Relaxed structures: BaGaSnH

In BaGaSnH, every Ba atom was replaced by Ca or Sr. Each began in the structure of BaGaSnH, and the atoms and the lattice relaxed within its symmetry.

BaGaSnH (P3m1), relaxed in PBEsol (VASP):
{"group": "P3m1", "cell": {"a": 4.532, "c": 5.199}, "sites": [["Ba", "1b", "1/3", "2/3", 0.9996], ["Ga", "1a", 0, 0, 0.4166], ["H", "1a", 0, 0, 0.0843], ["Sn", "1c", "2/3", "1/3", 0.5431]]}

BaGaSnH (P3m1), relaxed in LAK (VASP):
{"group": "P3m1", "cell": {"a": 4.64, "c": 5.53}, "sites": [["Ba", "1b", "1/3", "2/3", 0.9999], ["Ga", "1a", 0, 0, 0.4105], ["H", "1a", 0, 0, 0.0946], ["Sn", "1c", "2/3", "1/3", 0.5388]]}

CaGaSnH (P3m1), relaxed in LAK (VASP):
{"group": "P3m1", "cell": {"a": 4.41, "c": 5.085}, "sites": [["Ca", "1b", "1/3", "2/3", 0.0233], ["Ga", "1a", 0, 0, 0.3969], ["H", "1a", 0, 0, 0.0586], ["Sn", "1c", "2/3", "1/3", 0.5649]]}

SrGaSnH (P3m1), relaxed in PBEsol (VASP):
{"group": "P3m1", "cell": {"a": 4.426, "c": 5.016}, "sites": [["Ga", "1a", 0, 0, 0.4105], ["H", "1a", 0, 0, 0.0657], ["Sn", "1c", "2/3", "1/3", 0.5581], ["Sr", "1b", "1/3", "2/3", 0.0094]]}

SrGaSnH (P3m1), relaxed in LAK (VASP):
{"group": "P3m1", "cell": {"a": 4.515, "c": 5.288}, "sites": [["Ga", "1a", 0, 0, 0.4057], ["H", "1a", 0, 0, 0.076], ["Sn", "1c", "2/3", "1/3", 0.5521], ["Sr", "1b", "1/3", "2/3", 0.0099]]}

SrGaSnH (P3m1), held on the lattice of BaGaSnH, relaxed in PBEsol (VASP):
{"group": "P3m1", "cell": {"a": 4.532, "c": 5.199}, "sites": [["Ga", "1a", 0, 0, 0.4085], ["H", "1a", 0, 0, 0.0734], ["Sn", "1c", "2/3", "1/3", 0.5529], ["Sr", "1b", "1/3", "2/3", 0.0089]]}

SrGaSnH (P3m1), held on the lattice of BaGaSnH, relaxed in PBE (Quantum ESPRESSO):
{"group": "P3m1", "cell": {"a": 4.604, "c": 5.391}, "sites": [["Ga", "1a", 0, 0, 0.4057], ["H", "1a", 0, 0, 0.0782], ["Sn", "1c", "2/3", "1/3", 0.55], ["Sr", "1b", "1/3", "2/3", 0.0098]]}

SrGaSnH (P3m1), held on the lattice of BaGaSnH, relaxed in LAK (VASP):
{"group": "P3m1", "cell": {"a": 4.641, "c": 5.529}, "sites": [["Ga", "1a", 0, 0, 0.3982], ["H", "1a", 0, 0, 0.0813], ["Sn", "1c", "2/3", "1/3", 0.5462], ["Sr", "1b", "1/3", "2/3", 0.018]]}
